Relaxed structures: LiTcCl6

In LiTcCl6, every Tc atom was replaced by Mn or Re. Each began in the structure of LiTcCl6, and the atoms and the lattice relaxed within its symmetry.

LiTcCl6 (C2/m), relaxed in BEEF-vdW (VASP):
{"group": "C2/m", "cell": {"a": 6.428, "b": 10.957, "c": 6.377, "beta": 113.98}, "sites": [["Cl", "4i", 0.2159, 0.5, 0.2888], ["Cl", "8j", 0.2375, 0.349, 0.7422], ["Li", "2a", 0, 0, 0], ["Tc", "2d", 0, 0.5, 0.5]]}

LiTcCl6 (C2/m), relaxed in r2SCAN+rVV10 (our DFT code):
{"group": "C2/m", "cell": {"a": 6.043, "b": 10.325, "c": 5.992, "beta": 110.4}, "sites": [["Cl", "4i", 0.2345, 0.5, 0.2729], ["Cl", "8j", 0.2352, 0.3405, 0.741], ["Li", "2a", 0, 0, 0], ["Tc", "2d", 0, 0.5, 0.5]]}

LiTcCl6 (C2/m), relaxed in LDA (SIESTA):
{"group": "C2/m", "cell": {"a": 5.927, "b": 9.88, "c": 5.846, "beta": 110.58}, "sites": [["Cl", "4i", 0.2383, 0.5, 0.2687], ["Cl", "8j", 0.2363, 0.3328, 0.7436], ["Li", "2a", 0, 0, 0], ["Tc", "2d", 0, 0.5, 0.5]]}

LiMnCl6 (C2/m), spin-polarized, unstable to distortion according to a learned potential, relaxed in r2SCAN+rVV10 (our DFT code):
{"group": "C2/m", "cell": {"a": 5.895, "b": 10.527, "c": 6.148, "beta": 111.92}, "sites": [["Cl", "4i", 0.2166, 0, 0.6721], ["Cl", "8j", 0.2097, 0.3489, 0.7558], ["Li", "2a", 0, 0, 0], ["Mn", "2d", 0, 0.5, 0.5]]}

LiReCl6 (C2/m), spin-polarized, relaxed in BEEF-vdW (VASP):
{"group": "C2/m", "cell": {"a": 6.519, "b": 11.076, "c": 6.428, "beta": 114.17}, "sites": [["Cl", "4i", 0.2137, 0.5, 0.2898], ["Cl", "8j", 0.2364, 0.351, 0.7433], ["Li", "2a", 0, 0, 0], ["Re", "2d", 0, 0.5, 0.5]]}

LiReCl6 (C2/m), spin-polarized, relaxed in r2SCAN+rVV10 (our DFT code):
{"group": "C2/m", "cell": {"a": 6.125, "b": 10.527, "c": 6.04, "beta": 110.49}, "sites": [["Cl", "4i", 0.2305, 0.5, 0.2724], ["Cl", "8j", 0.2349, 0.344, 0.7423], ["Li", "2a", 0, 0, 0], ["Re", "2d", 0, 0.5, 0.5]]}

LiReCl6 (C2/m), spin-polarized, relaxed in LDA (SIESTA):
{"group": "C2/m", "cell": {"a": 5.97, "b": 9.988, "c": 5.875, "beta": 110.41}, "sites": [["Cl", "4i", 0.2361, 0.5, 0.2693], ["Cl", "8j", 0.2351, 0.3355, 0.7437], ["Li", "2a", 0, 0, 0], ["Re", "2d", 0, 0.5, 0.5]]}

LiMnCl6 (C2/m), held on the lattice of LiTcCl6, spin-polarized, relaxed in rVV10 (our DFT code):
{"group": "C2/m", "cell": {"a": 6.1, "b": 10.33, "c": 6.038, "beta": 110.67}, "sites": [["Cl", "4i", 0.2218, 0, 0.6772], ["Cl", "8j", 0.2049, 0.345, 0.7598], ["Li", "2a", 0, 0, 0], ["Mn", "2d", 0, 0.5, 0.5]]}

LiMnCl6 (C2/m), held on the lattice of LiTcCl6, spin-polarized, relaxed in r2SCAN+rVV10 (our DFT code):
{"group": "C2/m", "cell": {"a": 6.043, "b": 10.325, "c": 5.992, "beta": 110.4}, "sites": [["Cl", "4i", 0.2142, 0, 0.6714], ["Cl", "8j", 0.2006, 0.347, 0.76], ["Li", "2a", 0, 0, 0], ["Mn", "2d", 0, 0.5, 0.5]]}
